Computed properties of NiYSe (Amm2)

This crystal was built from NiBiSe (Pmn21) by replacing Bi by Y.

Method
The DFT code relaxed the cell in r2SCAN, with the DFT code's soft PAW datasets, plane waves to 500 eV, Gaussian smearing of 0.1 eV. A copy was also relaxed with the hybrid HSE06 and PBEsol.

Computing times, on virtual CPUs of a shared AMD EPYC server
Method | k-points | One run
r2SCAN | 10×8×6 | 96 s on 1 CPU
PBEsol | 10×8×6 | 66 s on 1 CPU
r2SCAN+rVV10 | 10×8×6 | 62 s on 1 CPU
HSE06 | 8×7×5 | 78 s on 4 CPUs
PBEsol+DMFT (w2dynamics) | 8×10×10 | not given
One run is the wall time to compute the 6-atom cell from scratch, at fixed geometry with those k-points, plus any analysis of its bands, orbitals and charges, which differs between methods. DMFT's k-points and times are for primitive cells, which can have fewer atoms, and one run covers its bands and all the iterations of its loop.

The cell's proportions changed by 49% as it relaxed. To within 0.02 Å, the relaxed crystal has the higher symmetry P-6m2. In a test of crystals so near a higher symmetry, about one in twenty had stopped over 1 meV per atom short of its minimum. The properties listed below are for a state with no moment on Ni. HSE06 tends to make a metal's bands too wide and its moments too large, so a GGA is often nearer to measurement. The density of states is a broadened average over interpolated bands, and can be 20% or more from the value at the Fermi level itself.

Properties
Property | Method and value
Formation energy (eV/atom) | r2SCAN gives −1.165, HSE06 gives −1.245, PBEsol gives −1.134
Volume per atom (Å³) | r2SCAN gives 18.06, HSE06 gives 17.91, PBEsol gives 17.52
Bulk modulus (GPa) | HSE06 gives 113, PBEsol gives 116
Density of states within 0.4 eV of E_F (states/eV per atom) | r2SCAN gives 0.46, HSE06 gives 0.40, PBEsol gives 0.50
Shear modulus (GPa) | HSE06 gives 62, PBEsol gives 63
Debye temperature from elasticity (K) | HSE06 gives 375, PBEsol gives 377

It has no band gap in r2SCAN, and the states at the Fermi level are mainly Y d and Ni d. It has none in HSE06 either. The machine-learned potential SevenNet-0 disagrees on the shear modulus, giving 32 GPa. Dynamical mean-field theory (PBEsol+DMFT in w2dynamics; U = 8.5 eV and J = 0.93 eV on Ni d; a static U of 3 eV on Se p) describes the paramagnet at 600 K. Such results depend on U and J, and some true Mott insulators stay metals. The paramagnet is a Fermi liquid. It has a mass enhancement of 1.1 and no large unscreened d moment.

Stability
At 0 K, r2SCAN finds no imaginary vibration at the zone centre.

Structure
The crystal is orthorhombic (Amm2). Its 6-atom cell in extended XYZ format, in Å:
6
Lattice="3.9891 0 0 0 3.9297 0 0 0 6.9132" pbc="T T T"
Ni 0 1.965 2.517
Ni 1.995 1.965 5.974
Se 0 1.965 4.821
Se 1.995 1.965 1.365
Y 0 0 0.212
Y 1.995 0 3.669